Relaxed structures: Mn6PtAl2

Hydrostatic pressure was applied to Mn6PtAl2. The atoms and the lattice relaxed at each pressure.

Mn6PtAl2 (P-62m), at 5 GPa, relaxed in PBEsol (VASP) (doubtful):
{"group": "P-62m", "cell": {"a": 6.867, "c": 2.537}, "sites": [["Al", "2d", "1/3", "2/3", 0.5], ["Mn", "3f", 0, 0.3558, 0], ["Mn", "3g", 0, 0.6907, 0.5], ["Pt", "1a", 0, 0, 0]]}

Mn6PtAl2 (P-62m), at 10 GPa, relaxed in PBEsol (VASP) (doubtful):
{"group": "P-62m", "cell": {"a": 6.826, "c": 2.521}, "sites": [["Al", "2d", "1/3", "2/3", 0.5], ["Mn", "3f", 0, 0.3563, 0], ["Mn", "3g", 0, 0.69, 0.5], ["Pt", "1a", 0, 0, 0]]}

Mn6PtAl2 (P-62m), at 15 GPa, relaxed in PBEsol (VASP) (doubtful):
{"group": "P-62m", "cell": {"a": 6.787, "c": 2.506}, "sites": [["Al", "2d", "1/3", "2/3", 0.5], ["Mn", "3f", 0, 0.3567, 0], ["Mn", "3g", 0, 0.6894, 0.5], ["Pt", "1a", 0, 0, 0]]}
